Relaxed structures: Si3N4

A uniaxial stress strained Si3N4 along [1-100]. Positive strain is tensile. The atoms and the rest of the lattice relaxed, so that the only stress is the imposed one.

Si3N4 (P31c), -1% uniaxial strain along [1-100], relaxed in PBEsol:
{"group": "Cc", "cell": {"a": 7.795, "b": 13.326, "c": 5.645, "beta": 90.1}, "sites": [["N", "4a", 0.0006, 0.3335, 0.8606], ["N", "4a", 0.1555, 0.1592, 0.7646], ["N", "4a", 0.1615, 0.1578, 0.2653], ["N", "4a", 0.1825, 0.499, 0.7639], ["N", "4a", 0.2832, 0.3277, 0.5324], ["N", "4a", 0.3506, 0.305, 0.0313], ["N", "4a", 0.3665, 0.0228, 0.0303], ["N", "4a", 0.4993, 0.5, 0.0104], ["Si", "4a", 0.041, 0.1273, 0.5109], ["Si", "4a", 0.1692, 0.0838, 0.0116], ["Si", "4a", 0.2031, 0.2857, 0.8044], ["Si", "4a", 0.2893, 0.4576, 0.5114], ["Si", "4a", 0.3272, 0.2441, 0.3044], ["Si", "4a", 0.4704, 0.0403, 0.3024]]}

Si3N4 (P31c), -2% uniaxial strain along [1-100], relaxed in PBEsol:
{"group": "Cc", "cell": {"a": 7.82, "b": 13.191, "c": 5.657, "beta": 90.19}, "sites": [["N", "4a", 0.0011, 0.3337, 0.8612], ["N", "4a", 0.1556, 0.1588, 0.764], ["N", "4a", 0.1615, 0.158, 0.2655], ["N", "4a", 0.1821, 0.4998, 0.7631], ["N", "4a", 0.2835, 0.3275, 0.5336], ["N", "4a", 0.3508, 0.3048, 0.0316], ["N", "4a", 0.3663, 0.023, 0.0295], ["N", "4a", 0.4986, 0.5, 0.5103], ["Si", "4a", 0.0412, 0.128, 0.5106], ["Si", "4a", 0.1687, 0.0838, 0.0118], ["Si", "4a", 0.2034, 0.2861, 0.8049], ["Si", "4a", 0.2892, 0.4582, 0.5116], ["Si", "4a", 0.3277, 0.2441, 0.305], ["Si", "4a", 0.4704, 0.0394, 0.3011]]}

Si3N4 (P31c), -3% uniaxial strain along [1-100], relaxed in PBEsol:
{"group": "Cc", "cell": {"a": 7.844, "b": 13.056, "c": 5.669, "beta": 90.28}, "sites": [["N", "4a", 0.0017, 0.3338, 0.8618], ["N", "4a", 0.1558, 0.1584, 0.7635], ["N", "4a", 0.1614, 0.1583, 0.2658], ["N", "4a", 0.1817, 0.4993, 0.2624], ["N", "4a", 0.284, 0.3273, 0.5349], ["N", "4a", 0.3509, 0.3045, 0.0318], ["N", "4a", 0.3661, 0.0233, 0.0287], ["N", "4a", 0.4979, 0.5, 0.5101], ["Si", "4a", 0.0413, 0.1287, 0.5102], ["Si", "4a", 0.1682, 0.0838, 0.0121], ["Si", "4a", 0.2036, 0.2865, 0.8054], ["Si", "4a", 0.289, 0.4589, 0.5118], ["Si", "4a", 0.3282, 0.2441, 0.3056], ["Si", "4a", 0.4703, 0.0385, 0.2998]]}

Si3N4 (P31c), -3% uniaxial strain along [1-100], other dimensions held, relaxed in PBEsol:
{"group": "Cc", "cell": {"a": 7.771, "b": 13.056, "c": 5.633, "beta": 90.0}, "sites": [["N", "4a", 0.0012, 0.3338, 0.6352], ["N", "4a", 0.1574, 0.1585, 0.7378], ["N", "4a", 0.1603, 0.1591, 0.236], ["N", "4a", 0.1812, 0.4988, 0.2387], ["N", "4a", 0.284, 0.3277, 0.9652], ["N", "4a", 0.351, 0.3048, 0.4677], ["N", "4a", 0.3659, 0.0233, 0.4698], ["N", "4a", 0.4984, 0.5, 0.9908], ["Si", "4a", 0.0417, 0.1283, 0.99], ["Si", "4a", 0.1684, 0.0841, 0.4887], ["Si", "4a", 0.2039, 0.2863, 0.694], ["Si", "4a", 0.2887, 0.4587, 0.9894], ["Si", "4a", 0.3279, 0.2443, 0.1941], ["Si", "4a", 0.4699, 0.039, 0.1987]]}
